Relaxed structures from a DFT study of Bi on Si's site in GeSi (F-43m)

They can include metastable forms and reference structures, such as a clean host or a free molecule. Learned potentials proposed many of the starting structures, and made any amorphous part.

A periodic cell (BiGe27Si26, net moment 1 μB), relaxed in DD-RSH-CAM:
54
Lattice="-8.3202 0 8.3202 0 8.3202 8.3202 -8.3202 8.3202 0" pbc="T T T"
Ge -2.779 2.782 0.01
Ge -5.543 5.541 0.014
Ge -5.533 2.78 2.786
Ge -8.308 5.541 2.775
Ge -11.085 8.334 2.78
Ge -0.116 2.901 2.907
Ge -5.331 8.123 2.991
Si -4.152 4.182 4.168
Si -6.947 6.909 4.212
Si -9.723 9.723 4.195
Ge -8.313 2.781 5.537
Ge -5.54 0.014 5.552
Ge -5.537 5.542 5.571
Ge -11.087 5.569 5.554
Ge -8.315 8.335 5.558
Ge -11.084 11.108 5.554
Ge -5.54 11.104 5.568
Si -6.958 4.194 6.924
Si -9.7 6.965 6.941
Si -4.159 6.955 6.945
Si -12.447 9.724 6.913
Si -6.928 9.723 6.947
Si -9.698 12.502 6.941
Ge -0.174 8.148 8.145
Ge -5.418 2.902 8.195
Ge -2.78 5.546 8.323
Ge -8.318 5.562 8.325
Ge -11.086 8.336 8.325
Ge -5.542 8.328 8.329
Ge -8.319 11.099 8.322
Si -9.711 4.192 9.688
Si -12.428 6.908 9.698
Si -6.926 6.948 9.714
Bi -15.228 9.628 9.73
Si -9.695 9.722 9.711
Si -4.158 9.72 9.717
Si -12.458 12.514 9.73
Si -6.927 12.479 9.714
Si -9.735 15.229 9.726
Ge -11.067 5.541 11.104
Ge -8.312 8.328 11.096
Ge -11.075 11.104 11.097
Ge -13.856 13.881 11.101
Si -9.692 6.955 12.482
Si -6.925 9.721 12.48
Si -12.435 9.758 12.525
Si -15.223 12.515 12.505
Si -9.701 12.509 12.486
Si -12.473 15.283 12.487
Ge -8.315 5.546 13.861
Ge -11.081 8.322 13.879
Si -9.725 9.758 15.234
Si -15.231 15.23 15.225
Si -12.472 12.509 15.262

A periodic cell (BiGe27Si26, charge -1), relaxed in DD-RSH-CAM:
54
Lattice="-8.3202 0 8.3202 0 8.3202 8.3202 -8.3202 8.3202 0" pbc="T T T"
Ge -2.784 0.03 2.761
Ge -5.548 2.812 2.772
Ge -0.04 2.808 2.814
Ge -4.83 7.558 3.487
Si -4.185 4.26 4.135
Si -7.001 6.921 4.231
Si -9.751 9.77 4.16
Ge -5.561 0.031 5.537
Ge -8.332 2.801 5.539
Ge -2.811 2.838 5.51
Ge -8.375 8.356 5.538
Ge -5.601 5.529 5.599
Si -9.728 6.964 6.911
Si -4.181 6.98 6.907
Si -6.961 9.735 6.921
Si -12.483 9.773 6.889
Si -9.727 12.528 6.912
Si -6.971 4.154 6.972
Ge -11.1 2.8 8.311
Ge -5.511 2.815 8.274
Ge -13.866 5.569 8.302
Ge -8.338 5.563 8.305
Ge -2.795 5.588 8.304
Ge -5.563 8.346 8.31
Ge -0.028 8.312 8.294
Ge -11.102 8.359 8.264
Ge -8.336 11.134 8.302
Si -12.401 6.919 9.64
Si -9.663 4.148 9.676
Si -6.948 6.959 9.693
Si -9.718 9.735 9.679
Si -4.175 9.745 9.696
Si -12.481 12.517 9.677
Si -6.943 12.517 9.698
Si -9.726 15.279 9.687
Bi -14.886 9.396 10.072
Ge -11.038 5.525 11.042
Ge -5.562 5.555 11.077
Ge -8.33 8.346 11.078
Ge -11.114 11.11 11.071
Ge -8.342 13.888 11.092
Si -9.73 6.977 12.461
Si -12.46 9.749 12.496
Si -6.946 9.746 12.466
Si -15.279 12.514 12.48
Si -9.731 12.498 12.46
Si -12.499 15.285 12.463
Ge -8.331 5.586 13.846
Ge -13.886 11.107 13.846
Ge -11.113 13.884 13.849
Ge -11.053 8.379 13.906
Si -12.499 12.496 15.233
Si -15.272 15.279 15.237
Si -9.68 9.759 15.279
